Relaxed structures: Fe2PtNi

Biaxial strain was applied to Fe2PtNi in the (010) plane. Positive strain is tensile. Indices refer to the conventional cell of the ordered crystal (Cmmm). On the tetragonal axes of the simpler crystal in which Ni and Pt aren't told apart, (010) is of the type {001}. The atoms and the rest of the lattice relaxed, so that the only stress is the imposed one.

Fe2PtNi (Cmmm), spin-polarized, relaxed in PBEsol (GPAW):
{"group": "Cmmm", "cell": {"a": 5.137, "b": 7.335, "c": 2.612}, "sites": [["Fe", "4e", 0.25, 0.25, 0], ["Ni", "2d", 0, 0, 0.5], ["Pt", "2c", 0, 0.5, 0.5]]}

Fe2PtNi (Cmmm), -1% biaxial strain in the (010) plane, spin-polarized, relaxed in PBEsol (GPAW):
{"group": "Cmmm", "cell": {"a": 5.085, "b": 7.405, "c": 2.586}, "sites": [["Fe", "4e", 0.25, 0.25, 0], ["Ni", "2d", 0, 0, 0.5], ["Pt", "2c", 0, 0.5, 0.5]]}

Fe2PtNi (Cmmm), -2% biaxial strain in the (010) plane, spin-polarized, relaxed in PBEsol (GPAW):
{"group": "Cmmm", "cell": {"a": 5.034, "b": 7.475, "c": 2.56}, "sites": [["Fe", "4e", 0.25, 0.25, 0], ["Ni", "2d", 0, 0, 0.5], ["Pt", "2c", 0, 0.5, 0.5]]}

Fe2PtNi (Cmmm), -3% biaxial strain in the (010) plane, other dimensions held, spin-polarized, relaxed in PBEsol (GPAW):
{"group": "Cmmm", "cell": {"a": 4.983, "b": 7.335, "c": 2.534}, "sites": [["Fe", "4e", 0.25, 0.25, 0], ["Ni", "2d", 0, 0, 0.5], ["Pt", "2c", 0, 0.5, 0.5]]}
